Relaxed structures: Cs2SrH4

In Cs2SrH4, every Sr atom was replaced by Mg or Pb. Each began in the structure of Cs2SrH4, and the atoms and the lattice relaxed within its symmetry.

Cs2SrH4 (I4/mmm), relaxed in HSE06 (our DFT code):
{"group": "I4/mmm", "cell": {"a": 4.833, "c": 15.811}, "sites": [["Cs", "4e", 0, 0, 0.3519], ["H", "4c", 0, 0.5, 0], ["H", "4e", 0, 0, 0.1568], ["Sr", "2a", 0, 0, 0]]}

Cs2SrH4 (I4/mmm), relaxed in vdW-DF2 (VASP):
{"group": "I4/mmm", "cell": {"a": 4.863, "c": 15.975}, "sites": [["Cs", "4e", 0, 0, 0.3509], ["H", "4c", 0, 0.5, 0], ["H", "4e", 0, 0, 0.1569], ["Sr", "2a", 0, 0, 0]]}

Cs2SrH4 (I4/mmm), relaxed in PBEsol+SOC (our DFT code):
{"group": "I4/mmm", "cell": {"a": 4.757, "c": 15.474}, "sites": [["Cs", "4e", 0, 0, 0.3526], ["H", "4c", 0, 0.5, 0], ["H", "4e", 0, 0, 0.1583], ["Sr", "2a", 0, 0, 0]]}

Cs2SrH4 (I4/mmm), relaxed in revTPSS (VASP):
{"group": "I4/mmm", "cell": {"a": 4.819, "c": 15.73}, "sites": [["Cs", "4e", 0, 0, 0.3524], ["H", "4c", 0, 0.5, 0], ["H", "4e", 0, 0, 0.1575], ["Sr", "2a", 0, 0, 0]]}

Cs2SrH4 (I4/mmm), relaxed in sX-LDA (VASP):
{"group": "I4/mmm", "cell": {"a": 4.701, "c": 15.262}, "sites": [["Cs", "4e", 0, 0, 0.3527], ["H", "4c", 0, 0.5, 0], ["H", "4e", 0, 0, 0.1593], ["Sr", "2a", 0, 0, 0]]}

Cs2MgH4 (I4/mmm), relaxed in vdW-DF2 (VASP):
{"group": "I4/mmm", "cell": {"a": 4.37, "c": 14.98}, "sites": [["Cs", "4e", 0, 0, 0.3528], ["H", "4c", 0, 0.5, 0], ["H", "4e", 0, 0, 0.1298], ["Mg", "2a", 0, 0, 0]]}

Cs2MgH4 (I4/mmm), relaxed in PBEsol+SOC (our DFT code):
{"group": "I4/mmm", "cell": {"a": 4.235, "c": 14.594}, "sites": [["Cs", "4e", 0, 0, 0.3541], ["H", "4c", 0, 0.5, 0], ["H", "4e", 0, 0, 0.1331], ["Mg", "2a", 0, 0, 0]]}

Cs2MgH4 (I4/mmm), relaxed in revTPSS (VASP):
{"group": "I4/mmm", "cell": {"a": 4.267, "c": 14.883}, "sites": [["Cs", "4e", 0, 0, 0.3554], ["H", "4c", 0, 0.5, 0], ["H", "4e", 0, 0, 0.1298], ["Mg", "2a", 0, 0, 0]]}

Cs2MgH4 (I4/mmm), relaxed in sX-LDA (VASP):
{"group": "I4/mmm", "cell": {"a": 4.161, "c": 14.292}, "sites": [["Cs", "4e", 0, 0, 0.3521], ["H", "4c", 0, 0.5, 0], ["H", "4e", 0, 0, 0.1324], ["Mg", "2a", 0, 0, 0]]}

Cs2PbH4 (I4/mmm), unstable to distortion according to a learned potential, relaxed in PBEsol (Quantum ESPRESSO):
{"group": "I4/mmm", "cell": {"a": 4.584, "c": 15.349}, "sites": [["Cs", "4e", 0, 0, 0.3559], ["H", "4c", 0, 0.5, 0], ["H", "4e", 0, 0, 0.1515], ["Pb", "2a", 0, 0, 0]]}

Cs2PbH4 (I4/mmm), unstable to distortion according to a learned potential, relaxed in r2SCAN (our DFT code):
{"group": "I4/mmm", "cell": {"a": 4.657, "c": 15.678}, "sites": [["Cs", "4e", 0, 0, 0.3556], ["H", "4c", 0, 0.5, 0], ["H", "4e", 0, 0, 0.1504], ["Pb", "2a", 0, 0, 0]]}

Cs2PbH4 (I4/mmm), unstable to distortion according to a learned potential, relaxed in vdW-DF2 (VASP):
{"group": "I4/mmm", "cell": {"a": 4.786, "c": 15.943}, "sites": [["Cs", "4e", 0, 0, 0.353], ["H", "4c", 0, 0.5, 0], ["H", "4e", 0, 0, 0.154], ["Pb", "2a", 0, 0, 0]]}

Cs2PbH4 (I4/mmm), unstable to distortion according to a learned potential, relaxed in PBEsol+SOC (our DFT code):
{"group": "I4/mmm", "cell": {"a": 4.551, "c": 15.316}, "sites": [["Cs", "4e", 0, 0, 0.3564], ["H", "4c", 0, 0.5, 0], ["H", "4e", 0, 0, 0.1516], ["Pb", "2a", 0, 0, 0]]}

Cs2PbH4 (I4/mmm), unstable to distortion according to a learned potential, relaxed in revTPSS (VASP):
{"group": "I4/mmm", "cell": {"a": 4.668, "c": 15.593}, "sites": [["Cs", "4e", 0, 0, 0.3562], ["H", "4c", 0, 0.5, 0], ["H", "4e", 0, 0, 0.1524], ["Pb", "2a", 0, 0, 0]]}

Cs2PbH4 (I4/mmm), unstable to distortion according to a learned potential, relaxed in sX-LDA (VASP):
{"group": "I4/mmm", "cell": {"a": 4.543, "c": 15.169}, "sites": [["Cs", "4e", 0, 0, 0.3553], ["H", "4c", 0, 0.5, 0], ["H", "4e", 0, 0, 0.1525], ["Pb", "2a", 0, 0, 0]]}
